Relaxed structures from a DFT study of B on O's site in GeO2 (P3121)

They can include metastable forms and reference structures, such as a clean host or a free molecule. Learned potentials proposed many of the starting structures, and made any amorphous part.

A periodic cell (BGe24O47, charge -1), relaxed in r2SCAN:
72
Lattice="-4.9875 -8.6387 0 -9.9751 0 0 0 0 -11.3487" pbc="T T T"
Ge -13.625 -6.4 -11.101
O -9.254 -4.703 -10.875
O -1.851 -0.416 -10.913
O -6.562 -0.26 -10.914
O -3.95 -4.638 -10.817
O -5.22 -6.987 -10.003
O -6.247 -2.919 -10.013
O -11.24 -2.928 -9.94
O -8.573 -7.211 -9.843
Ge -12.727 -8.319 -9.679
Ge -5.183 -4.256 -9.562
Ge -10.204 -4.261 -9.455
Ge -2.742 -0.079 -9.425
B -5.829 -6.106 -9.23
O -8.734 -1.094 -9.113
O -3.854 -1.378 -9.008
O -11.243 -5.552 -8.888
O -11.742 -8.178 -8.163
O -9.114 -3.782 -8.164
O -4.296 -3.912 -8.036
O -6.857 -8.567 -7.881
Ge -8.549 -2.159 -7.722
Ge -3.62 -2.377 -7.555
Ge -6.194 -6.944 -7.455
Ge -11.103 -6.68 -7.534
O -6.911 -2.486 -7.149
O -9.44 -6.938 -7.025
O -1.96 -2.686 -7.039
O -4.495 -7.19 -6.911
O -9.418 -1.634 -6.266
O -11.966 -6.025 -6.142
O -4.419 -1.649 -6.149
O -6.94 -6.173 -6.035
Ge -11.058 -1.93 -5.707
Ge -6.105 -1.894 -5.703
Ge -8.628 -6.312 -5.588
Ge -3.658 -6.312 -5.644
O -4.291 -4.718 -5.234
O -6.744 -0.333 -5.191
O -9.236 -4.725 -5.147
O -1.69 -0.372 -5.142
O -11.219 -2.977 -4.283
O -6.308 -2.995 -4.328
O -8.825 -7.385 -4.203
O -13.742 -7.263 -4.155
Ge -12.714 -8.631 -3.76
Ge -5.273 -4.33 -3.82
Ge -10.237 -4.332 -3.745
Ge -2.712 -0.025 -3.743
O -6.265 -5.679 -3.286
O -3.726 -1.391 -3.307
O -8.767 -1.346 -3.327
O -11.25 -5.671 -3.232
O -11.681 -8.312 -2.373
O -9.192 -3.959 -2.369
O -4.241 -3.99 -2.43
O -6.702 -8.269 -2.343
Ge -6.037 -6.702 -1.852
Ge -3.563 -2.459 -1.911
Ge -8.571 -2.38 -1.906
Ge -11.136 -6.731 -1.806
O -1.879 -2.684 -1.443
O -6.892 -2.57 -1.433
O -9.452 -7.03 -1.33
O -4.394 -6.958 -1.309
O -6.972 -5.919 -0.57
O -9.413 -1.665 -0.526
O -4.361 -1.731 -0.527
O -11.955 -6.047 -0.436
Ge -8.596 -6.267 -0.001
Ge -11.084 -1.936 -0.038
Ge -6.051 -1.851 -0.043

A periodic cell (BGe24O47, charge +3), relaxed in HSE06:
72
Lattice="-4.9875 -8.6387 0 -9.9751 0 0 0 0 -11.3487" pbc="T T T"
Ge -6.136 -2.081 -11.346
Ge -11.058 -2.019 -11.343
O -4.072 -4.692 -10.944
O -6.811 -0.528 -10.875
O -1.74 -0.482 -10.91
O -9.047 -4.754 -10.746
O -8.795 -7.377 -10.058
O -13.782 -7.267 -9.918
O -6.231 -3.167 -9.941
O -11.043 -3.001 -9.852
Ge -7.664 -8.59 -9.553
Ge -12.668 -8.624 -9.509
Ge -10.141 -4.413 -9.472
Ge -5.064 -4.394 -9.537
O -8.837 -1.18 -8.944
O -11.134 -5.637 -8.824
O -3.641 -1.19 -8.842
Ge -5.273 -6.665 -8.574
O -6.483 -7.886 -8.467
O -4.117 -3.903 -8.164
O -11.7 -8.278 -8.128
O -9.013 -3.831 -7.956
Ge -3.55 -2.369 -7.589
Ge -11.073 -6.783 -7.498
Ge -8.87 -2.042 -7.496
O -4.378 -6.998 -7.139
B -7.859 -4.134 -7.115
O -1.934 -2.586 -6.991
O -9.458 -7.065 -6.948
O -7.298 -2.858 -6.891
O -7.437 -5.29 -6.648
O -4.579 -1.826 -6.287
O -11.933 -6.109 -6.157
O -9.591 -1.558 -6.055
Ge -13.598 -6.324 -5.712
Ge -8.72 -6.161 -5.666
Ge -6.095 -2.072 -5.56
Ge -1.272 -1.896 -5.535
O -6.857 -0.566 -5.266
O -4.303 -4.809 -5.216
O -9.476 -4.664 -5.19
O -1.944 -0.358 -5.178
O -13.776 -7.421 -4.375
O -6.274 -3.154 -4.257
O -8.568 -7.1 -4.238
O -11.357 -2.936 -4.163
Ge -7.75 -0.056 -3.82
Ge -7.767 -8.566 -3.712
Ge -5.16 -4.41 -3.748
Ge -10.352 -4.287 -3.711
O -8.728 -1.366 -3.258
O -6.188 -5.695 -3.224
O -11.351 -5.613 -3.215
O -3.817 -1.22 -3.181
O -11.629 -8.283 -2.54
O -6.694 -8.285 -2.38
O -9.268 -3.95 -2.399
O -4.145 -3.913 -2.445
Ge -11.053 -6.761 -1.944
Ge -6.059 -6.763 -1.865
Ge -8.597 -2.432 -1.889
Ge -3.607 -2.365 -1.861
O -9.381 -6.875 -1.479
O -4.399 -7.01 -1.38
O -6.97 -2.743 -1.359
O -1.994 -2.715 -1.296
O -9.422 -1.778 -0.5
O -4.492 -1.804 -0.458
O -11.832 -6.271 -0.438
O -6.865 -6.144 -0.432
Ge -13.515 -6.256 -0.098
Ge -8.562 -6.309 -0.062

A periodic cell (BGe24O47, charge +2, net moment 1 μB), relaxed in HSE06:
72
Lattice="-4.9875 -8.6387 0 -9.9751 0 0 0 0 -11.3487" pbc="T T T"
Ge -8.504 -6.509 -11.333
Ge -13.431 -6.308 -11.328
O -4.265 -4.864 -10.851
O -1.748 -0.579 -10.87
O -9.06 -4.949 -10.803
O -6.492 -0.477 -10.82
O -6.226 -3.197 -10.168
O -11.14 -3.15 -10.08
O -13.533 -7.411 -9.978
O -8.665 -7.551 -9.934
Ge -5.824 -4.943 -9.918
Ge -10.164 -4.476 -9.555
Ge -2.774 -0.333 -9.502
Ge -7.499 -0.053 -9.484
O -11.223 -5.702 -8.954
O -3.86 -1.627 -9.001
O -8.538 -1.36 -8.963
O -9.196 -3.992 -8.151
O -1.642 -0.113 -8.165
O -11.545 -8.31 -8.05
Ge -8.739 -2.415 -7.652
Ge -11.05 -6.721 -7.553
O -5.137 -3.857 -7.523
Ge -3.975 -2.464 -7.49
O -9.371 -6.743 -7.031
B -6.386 -3.998 -7.011
O -2.378 -2.892 -6.93
Ge -6.282 -7.699 -6.838
O -4.602 -7.23 -6.819
O -7.109 -2.754 -6.8
O -6.964 -5.162 -6.62
O -9.723 -1.76 -6.401
O -12.029 -6.097 -6.251
O -4.647 -1.423 -6.253
Ge -8.494 -5.816 -5.855
Ge -1.32 -2.144 -5.768
Ge -13.624 -6.336 -5.628
Ge -6.151 -1.759 -5.485
O -1.743 -0.409 -5.391
O -4.268 -4.773 -5.183
O -9.292 -4.439 -5.206
O -6.955 -0.311 -5.13
O -8.226 -6.936 -4.53
O -11.321 -2.965 -4.255
O -6.164 -2.972 -4.276
O -13.787 -7.233 -4.142
Ge -7.594 -8.424 -3.897
Ge -5.094 -4.254 -3.736
Ge -10.221 -4.228 -3.723
Ge -12.797 -8.553 -3.627
O -3.647 -1.068 -3.373
O -11.098 -5.656 -3.289
O -8.754 -1.295 -3.213
O -6.134 -5.474 -3.101
O -6.491 -8.171 -2.598
O -3.977 -3.748 -2.539
O -11.64 -8.212 -2.393
O -9.171 -3.889 -2.394
Ge -3.441 -2.191 -2.001
Ge -10.977 -6.689 -1.881
Ge -5.907 -6.693 -1.883
Ge -8.486 -2.377 -1.866
O -6.807 -2.555 -1.499
O -1.796 -2.511 -1.537
O -9.326 -7.03 -1.423
O -4.288 -7.011 -1.367
O -4.322 -1.672 -0.601
O -6.832 -6.23 -0.453
O -11.79 -6.011 -0.502
O -9.297 -1.786 -0.444
Ge -10.969 -2.042 -0.067
Ge -5.948 -2.031 -0.059

A periodic cell (BGe24O47, charge +1), relaxed in HSE06:
72
Lattice="-4.9875 -8.6387 0 -9.9751 0 0 0 0 -11.3487" pbc="T T T"
Ge -8.517 -6.446 -11.332
O -4.255 -4.814 -10.902
O -9.124 -4.894 -10.838
O -6.538 -0.453 -10.809
O -1.713 -0.53 -10.823
O -6.274 -3.185 -10.155
O -13.571 -7.368 -10.018
O -11.184 -3.123 -10.046
O -8.605 -7.447 -9.909
Ge -5.79 -4.917 -9.925
Ge -10.182 -4.438 -9.539
Ge -7.56 -0.014 -9.484
Ge -2.698 -0.207 -9.433
O -11.223 -5.688 -8.959
O -3.806 -1.49 -8.959
O -8.592 -1.329 -8.973
O -9.204 -3.945 -8.164
O -6.616 -8.578 -8.081
O -11.622 -8.274 -8.047
O -5.009 -3.754 -7.616
Ge -8.691 -2.395 -7.645
Ge -11.063 -6.7 -7.544
Ge -3.883 -2.373 -7.474
O -9.405 -6.811 -7.057
B -6.281 -3.914 -7.146
O -6.889 -5.051 -6.887
O -2.281 -2.807 -6.944
O -7.005 -2.651 -6.887
Ge -6.428 -7.532 -6.692
O -4.704 -7.211 -6.726
O -12.072 -6.062 -6.275
O -9.61 -1.773 -6.331
O -4.572 -1.404 -6.184
Ge -8.286 -6.13 -5.879
Ge -1.227 -2.124 -5.729
Ge -3.678 -6.322 -5.627
Ge -6.113 -1.753 -5.495
O -1.723 -0.455 -5.279
O -9.019 -4.661 -5.228
O -4.266 -4.739 -5.183
O -6.929 -0.312 -5.12
O -8.541 -7.159 -4.379
O -11.17 -3.123 -4.33
O -6.18 -2.959 -4.274
O -13.734 -7.194 -4.114
Ge -7.682 -8.541 -3.828
Ge -10.044 -4.387 -3.844
Ge -5.145 -4.278 -3.755
Ge -12.791 -8.557 -3.633
O -11.035 -5.716 -3.331
O -3.663 -1.253 -3.338
O -6.177 -5.57 -3.231
O -8.779 -1.283 -3.226
O -6.576 -8.227 -2.526
O -4.093 -3.86 -2.459
O -11.658 -8.243 -2.367
O -9.113 -3.935 -2.447
Ge -10.969 -6.712 -1.906
Ge -5.972 -6.713 -1.923
Ge -8.528 -2.397 -1.898
Ge -3.506 -2.312 -1.936
O -1.857 -2.57 -1.471
O -6.852 -2.535 -1.489
O -9.351 -7.073 -1.369
O -4.352 -7.004 -1.387
O -11.826 -5.998 -0.569
O -4.372 -1.704 -0.567
O -6.87 -6.139 -0.516
O -9.35 -1.815 -0.478
Ge -13.461 -6.28 -0.034
Ge -11.014 -2.027 -0.038
Ge -6.01 -2.011 -0.042

A periodic cell (BGe24O47, net moment 1 μB), relaxed in HSE06:
72
Lattice="-4.9875 -8.6387 0 -9.9751 0 0 0 0 -11.3487" pbc="T T T"
Ge -8.749 -6.416 -10.995
O -3.903 -4.551 -10.963
O -6.788 -0.34 -10.872
O -1.881 -0.407 -10.816
O -9.348 -4.821 -10.735
O -7.003 -6.112 -10.641
O -13.751 -7.21 -10.059
O -11.251 -2.929 -9.967
O -6.095 -2.926 -10.012
O -9.074 -7.635 -9.808
Ge -5.065 -4.303 -9.638
Ge -12.77 -8.551 -9.506
B -6.324 -5.879 -9.521
Ge -10.302 -4.248 -9.393
Ge -2.884 -0.217 -9.39
O -3.804 -1.603 -8.967
O -8.798 -1.221 -8.976
O -11.317 -5.543 -8.866
O -11.784 -8.177 -8.124
O -4.254 -4.08 -8.087
O -9.194 -3.845 -8.116
O -6.913 -8.491 -7.986
Ge -6.262 -6.869 -7.687
Ge -8.619 -2.285 -7.601
Ge -11.183 -6.662 -7.535
Ge -3.638 -2.566 -7.519
O -4.623 -7.06 -7.05
O -6.98 -2.519 -7.096
O -9.56 -6.912 -6.988
O -1.987 -2.752 -7.007
O -7.031 -6.08 -6.312
O -12.088 -6.035 -6.204
O -4.469 -1.795 -6.199
O -9.485 -1.69 -6.22
Ge -8.623 -6.262 -5.669
Ge -3.763 -6.306 -5.734
Ge -1.141 -1.972 -5.697
Ge -6.129 -1.913 -5.704
O -9.18 -4.695 -5.162
O -4.309 -4.724 -5.247
O -6.699 -0.354 -5.195
O -1.775 -0.43 -5.233
O -13.713 -7.294 -4.292
O -8.692 -7.3 -4.268
O -11.198 -2.988 -4.281
O -6.299 -2.976 -4.334
Ge -5.255 -4.28 -3.855
Ge -12.626 -8.551 -3.791
Ge -7.653 -8.62 -3.81
Ge -10.139 -4.265 -3.775
O -6.224 -5.636 -3.38
O -3.718 -1.262 -3.299
O -11.068 -5.624 -3.229
O -8.667 -1.2 -3.243
O -6.542 -8.263 -2.516
O -11.531 -8.204 -2.466
O -4.268 -3.85 -2.482
O -9.175 -3.819 -2.403
Ge -10.867 -6.706 -1.889
Ge -6.051 -6.661 -1.948
Ge -8.597 -2.271 -1.881
Ge -3.632 -2.331 -1.934
O -4.348 -6.809 -1.454
O -2.006 -2.604 -1.379
O -9.217 -6.89 -1.261
O -6.982 -2.566 -1.328
O -4.481 -1.582 -0.607
O -11.748 -6.121 -0.504
O -9.509 -1.636 -0.533
Ge -13.435 -6.166 -0.102
Ge -6.089 -1.853 -0.015
Ge -1.173 -1.901 -0.025

A periodic cell (BGe24O47, charge -1), relaxed in HSE06:
72
Lattice="-4.9875 -8.6387 0 -9.9751 0 0 0 0 -11.3487" pbc="T T T"
O -9.315 -4.891 -11.01
O -6.836 -0.276 -10.952
O -4.011 -4.459 -10.835
O -1.696 -0.421 -10.829
O -6.972 -5.776 -10.323
O -8.874 -7.562 -10.141
O -13.787 -7.174 -9.98
O -11.109 -3.001 -10.001
O -6.057 -2.714 -9.932
Ge -10.11 -4.354 -9.572
Ge -12.76 -8.508 -9.534
Ge -5.073 -4.103 -9.452
Ge -2.783 -0.087 -9.494
B -6.319 -5.628 -9.222
O -3.695 -1.468 -8.992
O -8.73 -1.216 -8.979
O -11.209 -5.522 -8.907
O -8.997 -3.902 -8.287
O -11.737 -8.152 -8.173
O -6.877 -8.4 -8.027
O -4.127 -3.896 -7.984
Ge -8.511 -2.346 -7.667
Ge -6.225 -6.818 -7.581
Ge -11.149 -6.632 -7.578
Ge -3.503 -2.365 -7.513
O -9.519 -6.911 -7.053
O -6.878 -2.573 -7.107
O -4.578 -7.087 -7.001
O -1.872 -2.637 -7.005
O -12.068 -6.038 -6.225
O -9.353 -1.796 -6.24
O -4.401 -1.669 -6.188
O -6.993 -6.189 -6.12
Ge -8.643 -6.355 -5.652
Ge -3.723 -6.347 -5.685
Ge -10.98 -1.966 -5.66
Ge -6.047 -1.953 -5.701
O -9.234 -4.802 -5.154
O -6.693 -0.418 -5.197
O -1.637 -0.434 -5.159
O -4.368 -4.843 -5.104
O -8.801 -7.473 -4.334
O -13.734 -7.392 -4.293
O -11.146 -3.016 -4.28
O -6.237 -3.008 -4.331
Ge -10.187 -4.367 -3.765
Ge -7.698 -0.043 -3.823
Ge -2.679 -0.049 -3.808
Ge -5.336 -4.379 -3.728
O -3.664 -1.409 -3.361
O -11.231 -5.654 -3.271
O -8.683 -1.387 -3.334
O -6.48 -5.533 -3.141
O -6.688 -8.219 -2.469
O -11.742 -8.266 -2.43
O -9.167 -3.947 -2.418
O -4.29 -3.921 -2.401
Ge -11.111 -6.73 -1.888
Ge -8.571 -2.395 -1.921
Ge -3.627 -2.388 -1.927
Ge -6.537 -6.615 -1.714
O -9.49 -6.991 -1.401
O -2.004 -2.643 -1.36
O -6.958 -2.615 -1.316
O -4.843 -6.693 -1.196
O -4.482 -1.555 -0.658
O -12.077 -6.046 -0.624
O -9.464 -1.694 -0.606
Ge -8.422 -6.383 -0.067
Ge -3.724 -6.091 -0.03
Ge -11.082 -1.954 -0.037
Ge -6.087 -1.788 -0.039

A periodic cell (BGe24O47, charge -3), relaxed in HSE06:
72
Lattice="-4.9875 -8.6387 0 -9.9751 0 0 0 0 -11.3487" pbc="T T T"
Ge -11.1 -1.958 -11.325
Ge -6.041 -1.874 -11.346
O -4.138 -4.57 -10.889
O -6.731 -0.346 -10.887
Ge -8.099 -6.174 -10.789
O -9.254 -4.766 -10.832
O -1.746 -0.452 -10.768
O -8.956 -7.611 -9.959
O -13.666 -7.253 -10.006
O -11.226 -3.031 -9.969
O -6.161 -2.877 -9.971
Ge -5.425 -4.472 -9.58
Ge -12.693 -8.582 -9.508
Ge -10.189 -4.338 -9.471
B -6.684 -5.897 -9.38
Ge -2.806 -0.112 -9.384
O -3.739 -1.555 -9.039
O -8.743 -1.247 -8.979
O -11.231 -5.608 -8.899
O -11.721 -8.237 -8.099
O -4.409 -4.073 -8.117
O -9.319 -3.836 -8.039
O -6.918 -8.517 -7.883
Ge -6.314 -6.81 -7.735
Ge -11.121 -6.696 -7.561
Ge -3.724 -2.57 -7.641
Ge -8.685 -2.295 -7.59
O -4.63 -7.028 -7.072
O -9.528 -6.967 -6.95
O -2.112 -2.79 -6.984
O -7.077 -2.522 -6.995
O -4.527 -1.764 -6.291
O -12.061 -6.063 -6.249
O -9.596 -1.666 -6.248
O -6.95 -6.253 -6.11
Ge -3.751 -6.303 -5.787
Ge -1.243 -1.993 -5.711
Ge -6.136 -1.902 -5.679
Ge -8.587 -6.315 -5.635
O -4.229 -4.704 -5.257
O -9.202 -4.757 -5.151
O -1.801 -0.468 -5.117
O -6.666 -0.354 -5.104
O -13.673 -7.252 -4.311
O -11.224 -3.051 -4.316
O -6.238 -2.998 -4.323
O -8.786 -7.354 -4.235
Ge -5.195 -4.314 -3.868
Ge -10.156 -4.309 -3.761
Ge -7.709 -8.614 -3.73
Ge -12.594 -8.472 -3.713
O -6.127 -5.689 -3.426
O -3.711 -1.322 -3.263
O -8.665 -1.124 -3.205
O -11.069 -5.605 -3.106
O -4.208 -3.902 -2.488
O -9.096 -3.767 -2.504
O -6.658 -8.186 -2.418
O -11.562 -8.118 -2.376
Ge -6.111 -6.594 -1.919
Ge -3.587 -2.392 -1.898
Ge -8.546 -2.257 -1.89
Ge -10.809 -6.657 -1.681
O -4.48 -6.871 -1.357
O -1.946 -2.617 -1.379
O -6.906 -2.482 -1.391
O -9.25 -6.918 -1.101
O -7.046 -5.658 -0.86
O -4.424 -1.658 -0.58
O -11.922 -5.983 -0.504
O -9.462 -1.701 -0.519
Ge -3.602 -6.146 -0.018

A periodic cell (BGe24O47, charge -2, net moment 1 μB), relaxed in HSE06:
72
Lattice="-4.9875 -8.6387 0 -9.9751 0 0 0 0 -11.3487" pbc="T T T"
Ge -6.059 -1.851 -11.339
Ge -1.118 -1.935 -11.338
Ge -8.186 -6.221 -10.878
O -4.155 -4.62 -10.895
O -6.761 -0.334 -10.868
O -9.252 -4.77 -10.817
O -1.753 -0.437 -10.76
O -8.96 -7.637 -9.976
O -13.73 -7.256 -10.029
O -11.213 -3.004 -9.973
O -6.185 -2.882 -9.979
Ge -5.4 -4.438 -9.606
Ge -12.741 -8.571 -9.497
Ge -10.205 -4.325 -9.47
B -6.735 -5.867 -9.372
Ge -2.841 -0.164 -9.388
O -3.766 -1.585 -9.014
O -8.777 -1.243 -8.97
O -11.251 -5.591 -8.899
O -11.771 -8.209 -8.095
O -4.423 -4.086 -8.124
O -9.249 -3.863 -8.079
O -6.9 -8.513 -7.93
Ge -6.308 -6.836 -7.693
Ge -11.141 -6.681 -7.558
Ge -3.732 -2.596 -7.605
Ge -8.677 -2.306 -7.591
O -4.636 -7.051 -7.042
O -9.537 -6.954 -6.97
O -2.105 -2.804 -6.987
O -7.059 -2.508 -7.008
O -4.523 -1.784 -6.262
O -6.991 -6.215 -6.154
O -12.066 -6.048 -6.237
O -9.586 -1.71 -6.236
Ge -3.75 -6.3 -5.765
Ge -1.239 -2.006 -5.707
Ge -6.146 -1.891 -5.666
Ge -8.62 -6.309 -5.631
O -4.258 -4.7 -5.266
O -9.22 -4.746 -5.157
O -1.82 -0.469 -5.161
O -6.654 -0.329 -5.11
O -13.659 -7.236 -4.283
O -11.227 -3.03 -4.286
O -6.254 -2.985 -4.309
O -8.762 -7.339 -4.225
Ge -5.205 -4.3 -3.863
Ge -10.15 -4.286 -3.752
Ge -7.701 -8.63 -3.75
Ge -12.567 -8.456 -3.704
O -6.135 -5.688 -3.433
O -3.724 -1.315 -3.263
O -8.629 -1.122 -3.217
O -11.041 -5.607 -3.103
O -4.225 -3.894 -2.473
O -9.1 -3.765 -2.478
O -6.632 -8.22 -2.445
O -11.521 -8.113 -2.363
Ge -6.053 -6.638 -1.961
Ge -3.604 -2.378 -1.889
Ge -8.538 -2.242 -1.894
Ge -10.788 -6.641 -1.685
O -4.401 -6.883 -1.424
O -1.961 -2.602 -1.37
O -6.904 -2.48 -1.383
O -9.206 -6.864 -1.097
O -6.905 -5.782 -0.769
O -4.429 -1.649 -0.553
O -11.874 -5.987 -0.47
O -9.46 -1.668 -0.529
Ge -3.569 -6.173 -0.057

A periodic cell (BGe24O47, charge +3), relaxed in DD-RSH-CAM:
72
Lattice="-4.9875 -8.6387 0 -9.9751 0 0 0 0 -11.3487" pbc="T T T"
Ge -11.06 -2.031 -11.34
O -4.049 -4.741 -10.945
O -1.73 -0.522 -10.881
O -6.828 -0.584 -10.827
O -9.043 -4.806 -10.708
O -8.754 -7.41 -10.097
O -6.195 -3.204 -9.997
O -13.761 -7.281 -9.914
O -10.977 -3.003 -9.872
Ge -7.63 -8.58 -9.56
Ge -5.027 -4.389 -9.57
Ge -12.655 -8.622 -9.493
Ge -10.109 -4.399 -9.46
O -8.79 -1.153 -8.881
O -11.077 -5.602 -8.79
O -3.564 -1.143 -8.787
Ge -5.226 -6.66 -8.601
O -6.452 -7.832 -8.537
O -11.694 -8.21 -8.156
O -4.095 -3.844 -8.239
O -9.017 -3.803 -7.963
Ge -3.567 -2.352 -7.593
Ge -11.073 -6.752 -7.497
Ge -8.871 -2.04 -7.478
O -4.387 -6.953 -7.15
B -7.903 -4.128 -7.114
O -9.499 -7.038 -6.9
O -7.35 -2.87 -6.855
O -2.008 -2.598 -6.93
O -7.503 -5.278 -6.653
O -4.669 -1.868 -6.361
O -11.964 -6.118 -6.188
O -9.649 -1.605 -6.079
Ge -13.601 -6.338 -5.724
Ge -8.733 -6.151 -5.655
Ge -6.133 -2.109 -5.581
Ge -1.298 -1.927 -5.52
O -6.893 -0.634 -5.257
O -4.294 -4.857 -5.187
O -9.497 -4.699 -5.147
O -1.95 -0.413 -5.137
O -13.734 -7.452 -4.426
O -8.503 -7.102 -4.27
O -6.237 -3.189 -4.298
O -11.33 -2.957 -4.166
Ge -5.134 -4.408 -3.751
Ge -7.739 -0.064 -3.835
Ge -7.748 -8.554 -3.709
Ge -10.349 -4.287 -3.694
O -6.129 -5.669 -3.182
O -11.321 -5.592 -3.17
O -8.698 -1.339 -3.229
O -3.773 -1.18 -3.135
O -11.625 -8.243 -2.596
O -4.141 -3.851 -2.486
O -6.697 -8.232 -2.399
O -9.273 -3.904 -2.42
Ge -11.061 -6.763 -1.944
Ge -6.063 -6.745 -1.857
Ge -8.609 -2.413 -1.894
Ge -3.612 -2.342 -1.856
O -9.417 -6.844 -1.452
O -4.441 -7.006 -1.336
O -7.008 -2.703 -1.345
O -2.035 -2.692 -1.253
O -11.866 -6.341 -0.46
O -6.902 -6.157 -0.461
O -9.458 -1.798 -0.532
O -4.534 -1.826 -0.489
Ge -13.519 -6.292 -0.09
Ge -8.568 -6.323 -0.061
Ge -6.149 -2.094 -0.003

A periodic cell (BGe24O47, charge +2, net moment 1 μB), relaxed in DD-RSH-CAM:
72
Lattice="-4.9875 -8.6387 0 -9.9751 0 0 0 0 -11.3487" pbc="T T T"
Ge -8.495 -6.556 -11.323
Ge -13.429 -6.342 -11.342
O -4.276 -4.928 -10.872
O -9.05 -5.026 -10.774
O -1.767 -0.656 -10.81
O -6.468 -0.516 -10.786
O -6.153 -3.207 -10.234
O -11.099 -3.208 -10.136
O -8.631 -7.6 -9.952
O -13.461 -7.427 -10.007
Ge -5.796 -4.92 -9.939
Ge -10.127 -4.487 -9.565
Ge -2.776 -0.363 -9.471
Ge -7.452 -0.046 -9.476
O -3.85 -1.627 -8.951
O -11.183 -5.663 -8.918
O -8.468 -1.32 -8.911
O -9.165 -3.944 -8.209
O -11.507 -8.253 -8.082
O -1.68 -0.133 -8.138
Ge -8.738 -2.4 -7.66
Ge -11.057 -6.687 -7.548
O -5.178 -3.802 -7.493
Ge -4.03 -2.451 -7.46
O -9.413 -6.668 -6.995
B -6.422 -3.968 -6.989
O -2.462 -2.86 -6.863
Ge -6.301 -7.775 -6.802
O -7.149 -2.733 -6.787
O -4.658 -7.278 -6.743
O -7.001 -5.118 -6.611
O -9.784 -1.812 -6.456
O -12.095 -6.138 -6.289
O -4.72 -1.418 -6.262
Ge -8.477 -5.799 -5.858
Ge -1.341 -2.164 -5.77
Ge -3.678 -6.367 -5.624
Ge -6.188 -1.775 -5.486
O -1.72 -0.433 -5.396
O -4.306 -4.834 -5.179
O -9.271 -4.47 -5.161
O -7.012 -0.373 -5.099
O -8.134 -6.948 -4.6
O -11.277 -2.976 -4.279
O -6.139 -2.998 -4.317
O -13.735 -7.223 -4.136
Ge -7.552 -8.41 -3.92
Ge -5.083 -4.256 -3.755
Ge -10.198 -4.215 -3.717
Ge -12.79 -8.54 -3.613
O -3.578 -1.038 -3.383
O -11.032 -5.632 -3.254
O -8.751 -1.234 -3.152
O -6.078 -5.439 -3.039
O -6.471 -8.119 -2.647
O -3.959 -3.682 -2.627
O -11.623 -8.166 -2.43
O -9.18 -3.817 -2.41
Ge -3.437 -2.165 -2.038
Ge -10.966 -6.677 -1.882
Ge -5.903 -6.688 -1.877
Ge -8.512 -2.337 -1.851
O -6.855 -2.493 -1.482
O -1.828 -2.47 -1.526
O -9.353 -7.025 -1.386
O -4.314 -7.019 -1.346
O -4.356 -1.675 -0.68
O -6.857 -6.298 -0.477
O -11.822 -6.038 -0.538
O -9.345 -1.803 -0.449
Ge -10.992 -2.067 -0.066
Ge -5.941 -2.022 -0.09

A periodic cell (BGe24O47, charge +1), relaxed in DD-RSH-CAM:
72
Lattice="-4.9875 -8.6387 0 -9.9751 0 0 0 0 -11.3487" pbc="T T T"
Ge -8.512 -6.486 -11.328
O -4.272 -4.882 -10.904
O -9.102 -4.965 -10.799
O -1.727 -0.611 -10.772
O -6.518 -0.504 -10.783
O -6.203 -3.209 -10.214
O -13.504 -7.4 -10.061
O -11.128 -3.173 -10.087
O -8.579 -7.507 -9.945
Ge -5.77 -4.91 -9.933
Ge -10.139 -4.45 -9.536
Ge -7.515 -0.015 -9.485
Ge -2.704 -0.241 -9.419
O -11.177 -5.656 -8.921
O -3.789 -1.496 -8.915
O -8.517 -1.303 -8.928
O -9.169 -3.902 -8.207
O -6.648 -8.563 -8.084
O -11.589 -8.222 -8.087
O -5.059 -3.7 -7.577
Ge -8.686 -2.382 -7.644
Ge -11.068 -6.677 -7.54
Ge -3.923 -2.363 -7.446
B -6.317 -3.892 -7.106
O -9.443 -6.749 -7.015
O -2.349 -2.777 -6.887
O -7.047 -2.638 -6.854
O -6.908 -5.02 -6.83
Ge -6.454 -7.54 -6.705
O -4.761 -7.207 -6.683
O -9.668 -1.803 -6.385
O -12.133 -6.108 -6.313
O -4.64 -1.407 -6.196
Ge -8.285 -6.132 -5.873
Ge -1.249 -2.124 -5.732
Ge -3.707 -6.336 -5.631
Ge -6.147 -1.765 -5.489
O -1.729 -0.475 -5.28
O -4.29 -4.784 -5.168
O -9 -4.694 -5.193
O -6.968 -0.359 -5.096
O -8.486 -7.164 -4.406
O -11.119 -3.125 -4.362
O -6.145 -2.977 -4.298
O -13.702 -7.2 -4.139
Ge -7.653 -8.537 -3.849
Ge -10.017 -4.365 -3.845
Ge -5.136 -4.28 -3.761
Ge -12.782 -8.541 -3.634
O -10.972 -5.68 -3.301
O -3.608 -1.226 -3.327
O -6.133 -5.544 -3.18
O -8.758 -1.232 -3.179
O -6.567 -8.186 -2.572
O -9.106 -3.868 -2.479
O -4.084 -3.806 -2.514
O -11.652 -8.184 -2.409
Ge -3.501 -2.294 -1.959
Ge -10.968 -6.688 -1.911
Ge -5.975 -6.712 -1.922
Ge -8.54 -2.362 -1.895
O -6.89 -2.491 -1.471
O -4.38 -7 -1.375
O -1.888 -2.548 -1.45
O -9.387 -7.05 -1.34
O -11.865 -6.018 -0.607
O -4.398 -1.72 -0.621
O -6.895 -6.201 -0.537
O -9.389 -1.837 -0.497
Ge -13.465 -6.313 -0.051
Ge -6 -2.018 -0.067
Ge -11.023 -2.058 -0.037
